Relaxed structures: MgSiAs2

In MgSiAs2, one Mg atom in 10 was replaced by Hf or Ir. All runs used one cell of 40 atoms, in which the atoms and the lattice relaxed.

Hf substituting for Mg in MgSiAs2 (I-42d), 1 in 10, spin-polarized, relaxed in r2SCAN:
{"group": "I-4", "cell": {"a": 13.228, "c": 10.761}, "sites": [["As", "8g", 0.0359, 0.1425, 0.1238], ["As", "8g", 0.0418, 0.6658, 0.3721], ["As", "8g", 0.0576, 0.6354, 0.8743], ["As", "8g", 0.0642, 0.1567, 0.6263], ["As", "8g", 0.2364, 0.7433, 0.1227], ["Hf", "2c", 0, 0.5, 0.25], ["Mg", "2b", 0, 0, 0.5], ["Mg", "8g", 0.0986, 0.301, 0.0011], ["Mg", "8g", 0.1006, 0.8001, 0.75], ["Si", "2a", 0, 0, 0], ["Si", "2d", 0, 0.5, 0.75], ["Si", "8g", 0.1006, 0.2991, 0.502], ["Si", "8g", 0.1009, 0.8018, 0.2464]]}

Hf substituting for Mg in MgSiAs2 (I-42d), 1 in 10, spin-polarized, relaxed in PBEsol:
{"group": "I-4", "cell": {"a": 13.241, "c": 10.68}, "sites": [["As", "8g", 0.0359, 0.3576, 0.874], ["As", "8g", 0.0406, 0.8348, 0.1206], ["As", "8g", 0.0573, 0.8643, 0.624], ["As", "8g", 0.0645, 0.3432, 0.3757], ["As", "8g", 0.2369, 0.7563, 0.872], ["Hf", "2a", 0, 0, 0], ["Mg", "2c", 0, 0.5, 0.25], ["Mg", "8g", 0.0981, 0.1983, 0.7525], ["Mg", "8g", 0.1003, 0.6998, 0.4995], ["Si", "2b", 0, 0, 0.5], ["Si", "2d", 0, 0.5, 0.75], ["Si", "8g", 0.1011, 0.2004, 0.2521], ["Si", "8g", 0.1012, 0.6981, 0.9958]]}

Ir substituting for Mg in MgSiAs2 (I-42d), 1 in 10, relaxed in r2SCAN:
{"group": "I-4", "cell": {"a": 13.194, "c": 10.629}, "sites": [["As", "8g", 0.0349, 0.641, 0.3773], ["As", "8g", 0.0398, 0.1566, 0.6066], ["As", "8g", 0.0571, 0.1356, 0.1255], ["As", "8g", 0.0643, 0.659, 0.8702], ["As", "8g", 0.2381, 0.2469, 0.3703], ["Ir", "2b", 0, 0, 0.5], ["Mg", "2d", 0, 0.5, 0.75], ["Mg", "8g", 0.095, 0.8039, 0.2606], ["Mg", "8g", 0.0995, 0.2993, 0.9986], ["Si", "2a", 0, 0, 0], ["Si", "2c", 0, 0.5, 0.25], ["Si", "8g", 0.1005, 0.8024, 0.7449], ["Si", "8g", 0.1031, 0.3024, 0.4977]]}

Ir substituting for Mg in MgSiAs2 (I-42d), 1 in 10, relaxed in PBEsol:
{"group": "I-4", "cell": {"a": 13.21, "c": 10.557}, "sites": [["As", "8g", 0.035, 0.641, 0.3779], ["As", "8g", 0.039, 0.1561, 0.6054], ["As", "8g", 0.0572, 0.1358, 0.125], ["As", "8g", 0.0645, 0.6589, 0.8696], ["As", "8g", 0.2383, 0.2475, 0.3692], ["Ir", "2b", 0, 0, 0.5], ["Mg", "2d", 0, 0.5, 0.75], ["Mg", "8g", 0.0941, 0.8047, 0.2622], ["Mg", "8g", 0.0995, 0.2995, 0.9978], ["Si", "2a", 0, 0, 0], ["Si", "2c", 0, 0.5, 0.25], ["Si", "8g", 0.1005, 0.8026, 0.7447], ["Si", "8g", 0.1034, 0.3024, 0.4977]]}
